Relaxed structures: Hf4NiAl

In Hf4NiAl, one Al atom in 4 was replaced by Zn, Ga or Ge. All runs used one cell of 24 atoms, in which the atoms and the lattice relaxed.

Hf4NiAl (I422), relaxed in r2SCAN (VASP):
{"group": "I422", "cell": {"a": 6.718, "c": 5.001}, "sites": [["Al", "2b", 0, 0, 0.5], ["Hf", "8j", 0.1552, 0.3448, 0.75], ["Ni", "2a", 0, 0, 0]]}

Hf4NiAl (I422), relaxed in SG4 (VASP):
{"group": "I422", "cell": {"a": 6.7, "c": 4.944}, "sites": [["Al", "2b", 0, 0, 0.5], ["Hf", "8j", 0.155, 0.345, 0.75], ["Ni", "2a", 0, 0, 0]]}

Zn substituting for Al in Hf4NiAl (I422), 1 in 4, relaxed in r2SCAN (VASP):
{"group": "I422", "cell": {"a": 9.428, "c": 10.102}, "sites": [["Al", "2a", 0, 0, 0], ["Al", "4d", 0, 0.5, 0.25], ["Hf", "16k", 0.0919, 0.2466, 0.3738], ["Hf", "16k", 0.0954, 0.2515, 0.8765], ["Ni", "4c", 0, 0.5, 0], ["Ni", "4e", 0, 0, 0.2502], ["Zn", "2b", 0, 0, 0.5]]}

Zn substituting for Al in Hf4NiAl (I422), 1 in 4, relaxed in PBEsol (VASP):
{"group": "I422", "cell": {"a": 9.408, "c": 9.914}, "sites": [["Al", "2a", 0, 0, 0], ["Al", "4d", 0, 0.5, 0.25], ["Hf", "16k", 0.0922, 0.2461, 0.3736], ["Hf", "16k", 0.0963, 0.2516, 0.8767], ["Ni", "4c", 0, 0.5, 0], ["Ni", "4e", 0, 0, 0.2501], ["Zn", "2b", 0, 0, 0.5]]}

Zn substituting for Al in Hf4NiAl (I422), 1 in 4, relaxed in SG4 (VASP):
{"group": "I422", "cell": {"a": 9.417, "c": 9.959}, "sites": [["Al", "2a", 0, 0, 0], ["Al", "4d", 0, 0.5, 0.25], ["Hf", "16k", 0.0921, 0.2463, 0.3737], ["Hf", "16k", 0.0959, 0.2515, 0.8766], ["Ni", "4c", 0, 0.5, 0], ["Ni", "4e", 0, 0, 0.2503], ["Zn", "2b", 0, 0, 0.5]]}

Ga substituting for Al in Hf4NiAl (I422), 1 in 4, relaxed in r2SCAN (VASP):
{"group": "I422", "cell": {"a": 9.438, "c": 10.108}, "sites": [["Al", "2a", 0, 0, 0], ["Al", "4d", 0, 0.5, 0.25], ["Ga", "2b", 0, 0, 0.5], ["Hf", "16k", 0.0926, 0.2472, 0.3738], ["Hf", "16k", 0.0954, 0.2515, 0.876], ["Ni", "4c", 0, 0.5, 0], ["Ni", "4e", 0, 0, 0.2485]]}

Ga substituting for Al in Hf4NiAl (I422), 1 in 4, relaxed in PBEsol (VASP):
{"group": "I422", "cell": {"a": 9.426, "c": 9.891}, "sites": [["Al", "2a", 0, 0, 0], ["Al", "4d", 0, 0.5, 0.25], ["Ga", "2b", 0, 0, 0.5], ["Hf", "16k", 0.0931, 0.247, 0.3739], ["Hf", "16k", 0.0962, 0.2515, 0.8761], ["Ni", "4c", 0, 0.5, 0], ["Ni", "4e", 0, 0, 0.2487]]}

Ga substituting for Al in Hf4NiAl (I422), 1 in 4, relaxed in SG4 (VASP):
{"group": "I422", "cell": {"a": 9.434, "c": 9.939}, "sites": [["Al", "2a", 0, 0, 0], ["Al", "4d", 0, 0.5, 0.25], ["Ga", "2b", 0, 0, 0.5], ["Hf", "16k", 0.093, 0.2472, 0.374], ["Hf", "16k", 0.0958, 0.2514, 0.876], ["Ni", "4c", 0, 0.5, 0], ["Ni", "4e", 0, 0, 0.2488]]}

Ge substituting for Al in Hf4NiAl (I422), 1 in 4, relaxed in r2SCAN (VASP):
{"group": "I422", "cell": {"a": 9.41, "c": 10.158}, "sites": [["Al", "2a", 0, 0, 0], ["Al", "4d", 0, 0.5, 0.25], ["Ge", "2b", 0, 0, 0.5], ["Hf", "16k", 0.0911, 0.2448, 0.3716], ["Hf", "16k", 0.0968, 0.2535, 0.8772], ["Ni", "4c", 0, 0.5, 0], ["Ni", "4e", 0, 0, 0.2467]]}

Ge substituting for Al in Hf4NiAl (I422), 1 in 4, relaxed in PBEsol (VASP):
{"group": "I422", "cell": {"a": 9.418, "c": 9.897}, "sites": [["Al", "2a", 0, 0, 0], ["Al", "4d", 0, 0.5, 0.25], ["Ge", "2b", 0, 0, 0.5], ["Hf", "16k", 0.092, 0.245, 0.3721], ["Hf", "16k", 0.0976, 0.2534, 0.8772], ["Ni", "4c", 0, 0.5, 0], ["Ni", "4e", 0, 0, 0.2471]]}

Ge substituting for Al in Hf4NiAl (I422), 1 in 4, relaxed in SG4 (VASP):
{"group": "I422", "cell": {"a": 9.421, "c": 9.954}, "sites": [["Al", "2a", 0, 0, 0], ["Al", "4d", 0, 0.5, 0.25], ["Ge", "2b", 0, 0, 0.5], ["Hf", "16k", 0.0918, 0.2451, 0.3722], ["Hf", "16k", 0.0973, 0.2533, 0.8772], ["Ni", "4c", 0, 0.5, 0], ["Ni", "4e", 0, 0, 0.2471]]}
